Relaxed structures: InN

In InN, a fraction x of the N atoms was replaced by As. Every composition used one cell of 8 atoms with 4 of these sites, and the atoms and the lattice relaxed.

In4AsN3 (Pm-3m), unstable to distortion according to a learned potential, relaxed in PBEsol (GPAW):
{"group": "Pm-3m", "cell": {"a": 4.965}, "sites": [["As", "1b", 0.5, 0.5, 0.5], ["In", "1a", 0, 0, 0], ["In", "3c", 0, 0.5, 0.5], ["N", "3d", 0, 0, 0.5]]}

In2AsN (P4/mmm), relaxed in PBEsol (GPAW):
{"group": "P4/mmm", "cell": {"a": 3.705, "c": 5.227}, "sites": [["As", "1b", 0, 0, 0.5], ["In", "1a", 0, 0, 0], ["In", "1d", 0.5, 0.5, 0.5], ["N", "1c", 0.5, 0.5, 0]]}

In4As3N (Pm-3m), unstable to distortion according to a learned potential, relaxed in PBEsol (GPAW):
{"group": "Pm-3m", "cell": {"a": 5.461}, "sites": [["As", "3c", 0, 0.5, 0.5], ["In", "1b", 0.5, 0.5, 0.5], ["In", "3d", 0, 0, 0.5], ["N", "1a", 0, 0, 0]]}
